Relaxed structures: Nb2C

Hydrostatic pressure was applied to Nb2C. The atoms and the lattice relaxed at each pressure.

Nb2C (P-3m1), relaxed in PBE (Quantum ESPRESSO):
{"group": "P-3m1", "cell": {"a": 3.138, "c": 4.989}, "sites": [["C", "1a", 0, 0, 0], ["Nb", "2d", "1/3", "2/3", 0.2497]]}

Nb2C (P-3m1), relaxed in LAK (VASP):
{"group": "P-3m1", "cell": {"a": 3.16, "c": 5.036}, "sites": [["C", "1a", 0, 0, 0], ["Nb", "2d", "1/3", "2/3", 0.249]]}

Nb2C (P-3m1), at 3 GPa, relaxed in PBE (Quantum ESPRESSO):
{"group": "P-3m1", "cell": {"a": 3.124, "c": 4.966}, "sites": [["C", "1a", 0, 0, 0], ["Nb", "2d", "1/3", "2/3", 0.2506]]}

Nb2C (P-3m1), at 3 GPa, relaxed in LAK (VASP):
{"group": "P-3m1", "cell": {"a": 3.146, "c": 5.013}, "sites": [["C", "1a", 0, 0, 0], ["Nb", "2d", "1/3", "2/3", 0.2498]]}

Nb2C (P-3m1), at 6 GPa, relaxed in PBE (Quantum ESPRESSO):
{"group": "P-3m1", "cell": {"a": 3.111, "c": 4.945}, "sites": [["C", "1a", 0, 0, 0], ["Nb", "2d", "1/3", "2/3", 0.2514]]}

Nb2C (P-3m1), at 6 GPa, relaxed in LAK (VASP):
{"group": "P-3m1", "cell": {"a": 3.133, "c": 4.992}, "sites": [["C", "1a", 0, 0, 0], ["Nb", "2d", "1/3", "2/3", 0.2505]]}

Nb2C (P-3m1), at 12 GPa, relaxed in PBE (Quantum ESPRESSO):
{"group": "P-3m1", "cell": {"a": 3.087, "c": 4.907}, "sites": [["C", "1a", 0, 0, 0], ["Nb", "2d", "1/3", "2/3", 0.2528]]}

Nb2C (P-3m1), at 12 GPa, relaxed in LAK (VASP):
{"group": "P-3m1", "cell": {"a": 3.11, "c": 4.953}, "sites": [["C", "1a", 0, 0, 0], ["Nb", "2d", "1/3", "2/3", 0.2518]]}
